Hf2ZrNbN4 (P2/m)

The starting structure is that of HfN (Fm-3m), with 1/4 of the Hf replaced by Nb and 1/4 of the Hf replaced by Zr in one ordered arrangement.

How was it computed?
We optimised the atoms and lattice with plane-wave PBE in VASP, keeping the symmetry. For comparison we relaxed it with the machine-learned potential SevenNet-0.

Computing times, on virtual CPUs of a shared server
Method | k-points | One run
PBE (VASP) | 7×12×8 | 1.9 min on 4 CPUs
r2SCAN (VASP) | 7×12×8 | 2.1 min on 12 CPUs
SevenNet-0 | n/a | under 1 s on 1 CPU
One run is the wall time to compute the 8-atom cell from scratch, at fixed geometry with those k-points, plus any analysis of its bands, orbitals and charges, which differs between methods.

The density of states is a broadened average over interpolated bands, and can be 20% or more from the value at the Fermi level itself.

What does the calculation predict?
Property | PBE | SevenNet-0
Formation energy (eV/atom) | −1.586 | −1.584
Volume per atom (Å³) | 11.58 | 11.73
Bulk modulus (GPa) | n/a | 283
Density of states at E_F (states/eV per atom) | 0.37 | n/a

It has no band gap in PBE, and the states at the Fermi level are mainly Nb d and Hf d.

What is known of its stability?
At 0 K, SevenNet-0 finds it unstable, with imaginary vibration at the zone centre (down to 43i cm⁻¹).

Where are the atoms?
{"space_group": "P2/m (No. 10)", "abc_angstrom": [5.53, 3.192, 5.566], "angles": [90, 109.44, 90], "sites": [["N", "2m", 0.247, 0, 0.7401], ["N", "2n", 0.253, 0.5, 0.2614], ["Zr", "1a", 0, 0, 0], ["Nb", "1e", 0.5, 0.5, 0], ["Hf", "1f", 0, 0.5, 0.5], ["Hf", "1g", 0.5, 0, 0.5]]}